Relaxed structures: MgCd3S3Se

One point defect at a time was put into MgCd3S3Se: Se-on-S antisite (next to 1 Cd and 3 Mg); Cd vacancy (next to 1 S and 3 Se). The perfect cell has 32 atoms. Its lattice was held, and the atoms relaxed.

A neutral Se-on-S antisite (next to 1 Cd and 3 Mg) in MgCd3S3Se (R3m), 32-atom cell, relaxed in PBE (VASP):
{"group": "R3m", "cell": {"a": 8.406, "c": 41.082}, "sites": [["Cd", "3a", 0, 0, 0.0845], ["Cd", "3a", 0, 0, 0.6692], ["Cd", "3a", 0, 0, 0.9142], ["Cd", "9b", 0.0001, 0.5001, 0.912], ["Cd", "9b", 0.1667, 0.3334, 0.4193], ["Cd", "9b", 0.1676, 0.3353, 0.0028], ["Mg", "3a", 0, 0, 0.4997], ["Mg", "9b", 0.1717, 0.3434, 0.8324], ["S", "3a", 0, 0, 0.0223], ["S", "3a", 0, 0, 0.4399], ["S", "9b", 0.1669, 0.3338, 0.183], ["S", "9b", 0.167, 0.334, 0.3568], ["S", "9b", 0.1677, 0.3354, 0.7726], ["Se", "3a", 0, 0, 0.6038], ["Se", "3a", 0, 0, 0.8497], ["Se", "9b", 0.1681, 0.3362, 0.9378]]}

A neutral Cd vacancy (next to 1 S and 3 Se) in MgCd3S3Se (R3m), 32-atom cell, spin-polarized, relaxed in PBE (VASP):
{"group": "R3m", "cell": {"a": 8.406, "c": 41.082}, "sites": [["Cd", "3a", 0, 0, 0.0861], ["Cd", "3a", 0, 0, 0.6699], ["Cd", "9b", 0.0003, 0.5002, 0.0859], ["Cd", "9b", 0.0016, 0.5008, 0.6675], ["Cd", "9b", 0.0086, 0.5043, 0.913], ["Mg", "3a", 0, 0, 0.5009], ["Mg", "9b", 0.0052, 0.5026, 0.5007], ["S", "3a", 0, 0, 0.0232], ["S", "3a", 0, 0, 0.4404], ["S", "3a", 0, 0, 0.8487], ["S", "9b", 0.0012, 0.5006, 0.8505], ["S", "9b", 0.0022, 0.5011, 0.0227], ["S", "9b", 0.1667, 0.3334, 0.7733], ["Se", "3a", 0, 0, 0.6041], ["Se", "9b", 0.0274, 0.5137, 0.6024]]}
